Relaxed structures: LaFe4Sb12

The amount of Si in LaFe4Sb12 was varied, by putting it in place of one Sb atom in cells of 34 and 17 atoms. In each cell the atoms and the lattice relaxed.

Si substituting for Sb in LaFe4Sb12 (Im-3), 4.17% Si, spin-polarized, relaxed in PBE:
34
Lattice="9.1215 0 0 0 0.0081 -9.1672 0 9.1766 -0.0082" pbc="T T T"
Sb 3.057 1.512 -9.165
Sb 6.065 1.512 -9.165
Sb 3.081 7.703 -9.155
Sb 6.04 7.703 -9.155
La 0 0.03 -9.146
Sb 0 3.104 -7.661
Sb 3.076 4.593 -7.68
Sb 6.046 4.593 -7.68
Sb 0 6.133 -7.64
Fe 2.285 2.299 -6.868
Fe 6.836 2.299 -6.868
Fe 2.39 6.902 -6.834
Fe 6.731 6.902 -6.834
Si 4.561 7.533 -6.212
Sb 4.561 1.407 -6.078
Sb 1.526 9.167 -6.076
Sb 7.596 9.167 -6.076
La 4.561 4.633 -4.687
Sb 1.508 3.101 -4.579
Sb 7.613 3.101 -4.579
Sb 1.519 6.092 -4.577
Sb 7.603 6.092 -4.577
Sb 4.561 7.662 -3.222
Sb 1.49 0.007 -3.061
Sb 7.631 0.007 -3.061
Sb 4.561 1.522 -3.111
Fe 2.277 2.299 -2.286
Fe 6.844 2.299 -2.286
Fe 2.287 6.898 -2.286
Fe 6.834 6.898 -2.286
Sb 0 3.09 -1.481
Sb 3.079 4.599 -1.529
Sb 6.043 4.599 -1.529
Sb 0 6.115 -1.466

Si substituting for Sb in LaFe4Sb12 (Im-3), 8.33% Si, spin-polarized, relaxed in PBE:
17
Lattice="-4.5291 4.575 4.5664 4.5291 -4.5871 4.5786 4.5291 4.5871 -4.5786" pbc="T T T"
Sb 3.018 4.573 -1.503
Sb 3.019 1.508 0.013
Sb 6.039 1.508 0.013
Sb 0 3.092 1.365
Sb 3.048 4.584 1.492
Sb 0 6.121 1.508
Fe 2.377 -2.277 2.346
Fe 6.681 -2.277 2.346
Fe -2.264 2.299 2.307
Fe 2.264 2.299 2.307
Si 4.529 -1.63 2.982
Sb 1.511 -0.014 3.075
Sb 4.529 1.398 3.12
Sb -1.475 3.099 4.596
Sb 1.475 3.099 4.596
Sb 1.481 -0.003 6.07
La 0 0.047 9.055
